Computed properties of ScGa2AlN4 (I-4)

ScGa2AlN4 was built from ScIn2AlN4 (I-4; itself made from InAlN2 by substitution) by replacing In by Ga.

PBEsol: plane-wave DFT (Quantum ESPRESSO), gave the structure
HSE06: hybrid DFT (VASP), at the PBEsol geometry

Computing times, on virtual CPUs of a shared Intel Xeon server
Method | k-points | One run
PBEsol (Quantum ESPRESSO) | 7×7×7 | 2.6 min on 2 CPUs
r2SCAN (VASP) | 7×7×7 | not given
TASK (VASP) | 7×7×7 | not given
M06-HF (VASP) | 4×4×4 | not given
HSE06 (VASP) | 4×4×4 | not given
One run is the wall time to compute the 8-atom cell from scratch, at fixed geometry with those k-points, plus any analysis of its bands, orbitals and charges, which differs between methods.

A mobility here is the drift mobility that phonons alone allow, with no impurities, defects or alloy disorder; a Hall mobility can be 0.6 to 2 times that. It is from the Boltzmann equation at its own method's geometry, with bands fitted to a separate HSE06 run and spin–orbit coupling added. The phonons and couplings are PBEsol's, as the program for them takes no meta-GGA. The phonons are adjusted to match the speeds of sound and zone-centre vibrations of that method, and PBEsol's permittivity is lowered by a rule tuned to measured ones. In tests with r2SCAN the mobility was 0.7 to 1.2 times the highest measured one for the purest crystals (Si, Ge, GaAs and InP). Across 33 crystals this ratio was typically 1.3, as it was with PBEsol, and between 0.8 and 5 in four cases out of five. A change of under about 10% can be numerical.

Property | PBEsol | HSE06
Band gap (eV) | 2.94 | 4.29
Formation energy (eV/atom) | −1.049 | n/a
Volume per atom (Å³) | 11.82 | n/a
Electron mobility at 300 K (mean over directions), in cm²/(V s) | 371 | n/a

In PBEsol the gap is indirect; the valence edge is mainly N p. M06-HF typically makes a semiconductor's gap 4.5 eV too wide. The hybrid M06-HF in the program VASP disagrees on the band gap, giving 9.78 eV.

At 0 K, PBEsol finds no imaginary vibration at the zone centre.

The crystal is tetragonal (I-4). Its primitive cell in POSCAR format:
ScGa2AlN4
1.0
-2.2764 2.2764 4.5636
2.2764 -2.2764 4.5636
2.2764 2.2764 -4.5636
N Al Sc Ga
4 1 1 2
Direct
0.6274 0.115 0.9787
0.1363 0.6487 0.0213
0.3513 0.3726 0.4876
0.885 0.8637 0.5124
0 0 0
0.75 0.25 0.5
0.25 0.75 0.5
0.5 0.5 0